Computed properties of Sn2Si4GeC (Cmm2)

This crystal was modelled from Sn2Si5C (Cmm2; itself made from Si by substitution) by replacing 20% of the Si by Ge in an ordered pattern.

Method
r2SCAN: meta-GGA DFT (our DFT code), gave the structure
HSE06: hybrid DFT (VASP), at the r2SCAN geometry
PBEsol: plane-wave DFT (our DFT code), relaxed for itself

Computing times, on virtual CPUs of a shared AMD EPYC server
Method | k-points | One run
r2SCAN (our DFT code) | 7×7×7 | 75 s on 1 CPU
PBEsol (our DFT code) | 7×7×7 | 48 s on 1 CPU
MS2 (VASP) | 7×7×7 | not given
HSE06 (VASP) | 6×6×6 | not given
One run is the wall time to compute the 8-atom cell from scratch, at fixed geometry with those k-points, plus any analysis of its bands, orbitals and charges, which differs between methods. HSE06 (VASP) takes its exact exchange from every second k-point along each axis.

The formation energy's elemental references include diamond-cubic C. The hardness isn't simulated, but is estimated as 0.151 times the shear modulus, by Teter's empirical rule. In tests on known covalent crystals, that was typically within 20% of the measured hardness, and at times 50% off. It leaves out the hardening of real samples by alloying, dopants and other defects. HSE06 tends to make a metal's bands too wide and its moments too large, so a GGA is often nearer to measurement. The density of states is a broadened average over interpolated bands, and can be 20% or more from the value at the Fermi level itself.

Structure
Orthorhombic, Cmm2 (No. 35), with a = 7.678 Å, b = 7.794 Å, c = 5.528 Å
C 2b (0, 1/2, 0.528)
Ge 2a (0, 0, 0.536)
Si 4d (0.283, 0, 0.729), 4c (1/4, 1/4, 0.968)
Sn 4e (0, 0.268, 0.271)

Properties
Formation energy (eV/atom): r2SCAN gives 0.345, PBEsol gives 0.332
Volume per atom (Å³): r2SCAN gives 20.68, PBEsol gives 20.47
Bulk modulus (GPa): PBEsol gives 84
Vickers hardness estimate (GPa): PBEsol gives 6.6
Density of states within 0.4 eV of E_F (states/eV per atom): r2SCAN gives 0.11, HSE06 gives 0.06, PBEsol gives 0.17
Shear modulus (GPa): PBEsol gives 44

It has no band gap in r2SCAN, and the states at the Fermi level are mainly Si p and Sn p. It has none in HSE06 either. The tight-binding model GFN1-xTB has no result, as it relaxes the crystal to another structure.

Stability
At 0 K, r2SCAN finds no imaginary vibration at the zone centre. In r2SCAN it is unstable against its elements.